Computed properties of Ga6N3PAs2 (P31m)

Ga6N3PAs2 was modelled from In6N3PAs2 (P31m; itself made from InN by substitution) by replacing In by Ga.

How was it computed?
The geometry is from r2SCAN (VASP, 520 eV cutoff) under symmetry constraints. Values from PBEsol (VASP) and the machine-learned potential PET-OMAD-S follow a separate relaxation.

Computing times, on virtual CPUs of a shared Intel Xeon server
Method | k-points | One run
r2SCAN (VASP) | 6×6×5 | 2.6 min on 4 CPUs
PBEsol (VASP) | 6×6×5 | 3.5 min on 2 CPUs
MS-B86bl (VASP) | 6×6×5 | 5.2 min on 2 CPUs
HSE06 (VASP) | 6×6×6 | 36 min on 16 CPUs
PET-OMAD-S | n/a | under 1 s on 1 CPU
One run is the wall time to compute the 12-atom cell from scratch, at fixed geometry with those k-points, plus any analysis of its bands, orbitals and charges, which differs between methods. HSE06 (VASP) takes its exact exchange from every second k-point along each axis.

The formation energy's elemental references include orthorhombic P. The density of states is a broadened average over interpolated bands, and can be 20% or more from the value at the Fermi level itself.

What does the calculation predict?
Property | r2SCAN | PBEsol | PET-OMAD-S
Formation energy (eV/atom) | −0.216 | −0.151 | −0.155
Volume per atom (Å³) | 16.36 | 16.25 | 16.24
Bulk modulus (GPa) | n/a | n/a | 98
Density of states within 0.4 eV of E_F (states/eV per atom) | 0.09 | 0.12 | n/a

It has no band gap in r2SCAN. It has none in HSE06 either.

What is known of its stability?
At 0 K, PET-OMAD-S finds no imaginary vibration at the zone centre.

Where are the atoms?
The crystal is trigonal (P31m). Its primitive cell in POSCAR format:
Ga6N3PAs2
1.0
6.1772 0 0
-3.0886 5.3496 0
0 0 5.9395
N P As Ga
3 1 2 6
Direct
0.6697 0 0.124
0.3303 0.3303 0.124
0 0.6697 0.124
0 0 0.6262
0.3333 0.6667 0.6288
0.6667 0.3333 0.6288
0.6753 0 0.4537
0.3333 0.6667 0.0383
0.3247 0.3247 0.4537
0 0 0.0267
0 0.6753 0.4537
0.6667 0.3333 0.0383